Relaxed structures: In2GaN3

The amount of Cd in In2GaN3 was varied, by putting it in place of one In atom (site 1 of 4) in cells of 48 and 12 atoms. In each cell the atoms and the lattice relaxed.

In2GaN3 (P3m1), relaxed in PBE (VASP):
{"group": "P3m1", "cell": {"a": 3.461, "c": 16.943}, "sites": [["Ga", "1a", 0, 0, 0.5105], ["Ga", "1c", "2/3", "1/3", 0.6604], ["In", "1a", 0, 0, 0.1714], ["In", "1a", 0, 0, 0.8213], ["In", "1c", "2/3", "1/3", 0.3465], ["In", "1c", "2/3", "1/3", 0.9964], ["N", "1a", 0, 0, 0.2999], ["N", "1a", 0, 0, 0.6267], ["N", "1a", 0, 0, 0.9499], ["N", "1c", "2/3", "1/3", 0.1249], ["N", "1c", "2/3", "1/3", 0.4765], ["N", "1c", "2/3", "1/3", 0.7757]]}

Cd substituting for In (site 1 of 4) in In2GaN3 (P3m1), 6.25% Cd, spin-polarized, relaxed in PBE (VASP):
{"group": "P3m1", "cell": {"a": 6.911, "c": 17.016}, "sites": [["Cd", "1a", 0, 0, 0.1751], ["Ga", "1a", 0, 0, 0.5105], ["Ga", "1b", "1/3", "2/3", 0.6603], ["Ga", "3d", 0.3331, 0.1665, 0.6602], ["Ga", "3d", 0.5002, 0.0004, 0.5111], ["In", "1a", 0, 0, 0.8209], ["In", "1b", "1/3", "2/3", 0.3469], ["In", "1b", "1/3", "2/3", 0.9961], ["In", "3d", 0.0002, 0.5001, 0.8206], ["In", "3d", 0.3337, 0.1669, 0.3478], ["In", "3d", 0.3341, 0.167, 0.996], ["In", "3d", 0.5001, 0.0001, 0.1719], ["N", "1a", 0, 0, 0.3054], ["N", "1a", 0, 0, 0.6265], ["N", "1a", 0, 0, 0.949], ["N", "1b", "1/3", "2/3", 0.1245], ["N", "1b", "1/3", "2/3", 0.4766], ["N", "1b", "1/3", "2/3", 0.775], ["N", "3d", 0.0003, 0.5001, 0.6269], ["N", "3d", 0.0007, 0.5003, 0.9485], ["N", "3d", 0.3332, 0.1666, 0.7751], ["N", "3d", 0.3346, 0.1673, 0.4775], ["N", "3d", 0.3411, 0.1706, 0.1224], ["N", "3d", 0.5001, 0.0003, 0.2997]]}

Cd substituting for In (site 1 of 4) in In2GaN3 (P3m1), 25% Cd, spin-polarized, relaxed in PBE (VASP):
12
Lattice="3.4398 0 0 -1.7199 2.9789 0 0 0 17.2201" pbc="T T T"
N 1.72 0.993 2.034
Cd 0 0 3.025
N 0 0 5.253
In 1.72 0.993 6.03
N 1.72 0.993 8.255
Ga 0 0 8.818
N 0 0 10.797
Ga 1.72 0.993 11.363
N 1.72 0.993 13.32
In 0 0 14.114
N 0 0 16.28
In 1.72 0.993 17.12
